Relaxed structures: ScAlO3

The crystal structure of ScAlO3 was changed from R-3c to P4/mbm, Pm-3m or C2/c. The composition was held, and the atoms and the lattice relaxed within each structure's symmetry.

ScAlO3 (R-3c), unstable to distortion according to a learned potential, relaxed in r2SCAN (our DFT code):
{"group": "R-3c", "cell": {"a": 5.118, "c": 12.453}, "sites": [["Al", "6b", 0, 0, 0], ["O", "18e", 0, 0.3965, 0.75], ["Sc", "6a", 0, 0, 0.25]]}

ScAlO3 (R-3c), unstable to distortion according to a learned potential, relaxed in PW91 (VASP):
{"group": "R-3c", "cell": {"a": 5.161, "c": 12.587}, "sites": [["Al", "6b", 0, 0, 0], ["O", "18e", 0, 0.3953, 0.75], ["Sc", "6a", 0, 0, 0.25]]}

ScAlO3 (P4/mbm), unstable to distortion according to a learned potential, relaxed in PBE (our DFT code):
{"group": "P4/mbm", "cell": {"a": 5.155, "c": 3.624}, "sites": [["Al", "2b", 0, 0, 0.5], ["O", "2a", 0, 0, 0], ["O", "4h", 0.1744, 0.3256, 0.5], ["Sc", "2d", 0, 0.5, 0]]}

ScAlO3 (P4/mbm), unstable to distortion according to a learned potential, relaxed in PW91 (VASP):
{"group": "P4/mbm", "cell": {"a": 5.148, "c": 3.628}, "sites": [["Al", "2b", 0, 0, 0.5], ["O", "2a", 0, 0, 0], ["O", "4h", 0.1749, 0.3251, 0.5], ["Sc", "2d", 0, 0.5, 0]]}

ScAlO3 (P4/mbm), unstable to distortion according to a learned potential, relaxed in PBEsol (SIESTA):
{"group": "P4/mbm", "cell": {"a": 5.095, "c": 3.621}, "sites": [["Al", "2b", 0, 0, 0.5], ["O", "2a", 0, 0, 0], ["O", "4h", 0.1748, 0.3252, 0.5], ["Sc", "2d", 0, 0.5, 0]]}

ScAlO3 (Pm-3m), unstable to distortion according to a learned potential, relaxed in PW91 (VASP):
{"group": "Pm-3m", "cell": {"a": 3.642}, "sites": [["Al", "1b", 0.5, 0.5, 0.5], ["O", "3c", 0, 0.5, 0.5], ["Sc", "1a", 0, 0, 0]]}

ScAlO3 (C2/c), unstable to distortion according to a learned potential, relaxed in PBE (our DFT code):
{"group": "C2/c", "cell": {"a": 8.89, "b": 5.19, "c": 5.151, "beta": 125.3}, "sites": [["Al", "4c", 0.25, 0.25, 0], ["O", "4e", 0, 0.149, 0.75], ["O", "8f", 0.2006, 0.4416, 0.2591], ["Sc", "4e", 0, 0.2439, 0.25]]}

ScAlO3 (C2/c), unstable to distortion according to a learned potential, relaxed in PW91 (VASP):
{"group": "C2/c", "cell": {"a": 8.883, "b": 5.194, "c": 5.145, "beta": 125.35}, "sites": [["Al", "4c", 0.25, 0.25, 0], ["O", "4e", 0, 0.1509, 0.75], ["O", "8f", 0.2018, 0.4412, 0.2606], ["Sc", "4e", 0, 0.2428, 0.25]]}

ScAlO3 (C2/c), unstable to distortion according to a learned potential, relaxed in PBEsol (SIESTA):
{"group": "C2/c", "cell": {"a": 8.803, "b": 5.139, "c": 5.093, "beta": 124.9}, "sites": [["Al", "4d", 0.25, 0.25, 0.5], ["O", "4e", 0, 0.1473, 0.25], ["O", "8f", 0.1992, 0.4452, 0.1443], ["Sc", "4e", 0, 0.2475, 0.75]]}
